Crystal record: CsRbOs4O12 (I-4m2)

The starting structure is that of RbOs2O6 (Fd-3m), with half of the Rb replaced by Cs in one ordered arrangement.

Structure relaxed by PBEsol in a DFT program.

Computing times, on virtual CPUs of a shared Intel Xeon (Granite Rapids) server
Method | k-points | One run
PBEsol | 6×6×6 | 3.2 min on 1 CPU
r2SCAN | 6×6×6 | 1.8 min on 1 CPU
One run is the wall time to compute the 18-atom cell from scratch, at fixed geometry with those k-points, plus any analysis of its bands, orbitals and charges, which differs between methods.

The density of states is a broadened average over interpolated bands, and can be 20% or more from the value at the Fermi level itself.

Property | PBEsol
Formation energy (eV/atom) | −1.301
Volume per atom (Å³) | 14.36
Density of states within 0.4 eV of E_F (states/eV per atom) | 0.55
Highest phonon at Γ (cm⁻¹) | 758

It has no band gap in PBEsol, and the states at the Fermi level are mainly Os d and O p.

At 0 K, PBEsol finds it unstable, with imaginary vibration at the zone centre (down to 70i cm⁻¹). The machine-learned potential MACE-MPA-0 relaxes the crystal into a higher symmetry, or very nearly so.

The crystal is tetragonal, I-4m2 (No. 119), with a = 7.151 Å, c = 10.108 Å. Its sites are O 8h (0.305, 0.195, 1/4), 8g (0.185, 0.185, 0), 4f (1/2, 0, 0.0717), 4e (0, 0, 0.1999); Rb 2b (0, 0, 1/2); Cs 2c (0, 1/2, 1/4); Os 8i (0.249, 0, 0.1267).